Relaxed structures: PdZnAl6

The amount of Au in PdZnAl6 was varied, by putting it in place of one Pd atom in cells of 48 and 32 atoms. In each cell the atoms and the lattice relaxed.

Au substituting for Pd in PdZnAl6 (Pmmm), 16.7% Au, relaxed in PBEsol (VASP):
{"group": "Fmmm", "cell": {"a": 11.328, "b": 15.437, "c": 17.0}, "sites": [["Al", "8e", 0.25, 0.25, 0], ["Al", "8h", 0, 0.2497, 0], ["Al", "16j", 0.25, 0.25, 0.1673], ["Al", "16m", 0, 0.2499, 0.333], ["Al", "32p", 0.1228, 0.1172, 0.4167], ["Al", "32p", 0.1234, 0.1164, 0.2504], ["Al", "32p", 0.1255, 0.1188, 0.0844], ["Au", "4a", 0, 0, 0], ["Pd", "4b", 0, 0, 0.5], ["Pd", "8i", 0, 0, 0.1671], ["Pd", "8i", 0, 0, 0.3339], ["Zn", "8g", 0.2466, 0, 0.5], ["Zn", "16n", 0.2495, 0, 0.1662]]}

Au substituting for Pd in PdZnAl6 (Pmmm), 25% Au, relaxed in PBEsol (VASP):
{"group": "Fmmm", "cell": {"a": 11.335, "b": 11.415, "c": 15.369}, "sites": [["Al", "8c", 0, 0.25, 0.25], ["Al", "8d", 0.25, 0, 0.25], ["Al", "8f", 0.25, 0.25, 0.25], ["Al", "8i", 0, 0, 0.2495], ["Al", "32p", 0.1224, 0.1249, 0.3826], ["Al", "32p", 0.1251, 0.1268, 0.1188], ["Au", "4a", 0, 0, 0], ["Pd", "4b", 0, 0, 0.5], ["Pd", "8h", 0, 0.2493, 0.5], ["Zn", "8e", 0.25, 0.25, 0], ["Zn", "8g", 0.2467, 0, 0.5]]}
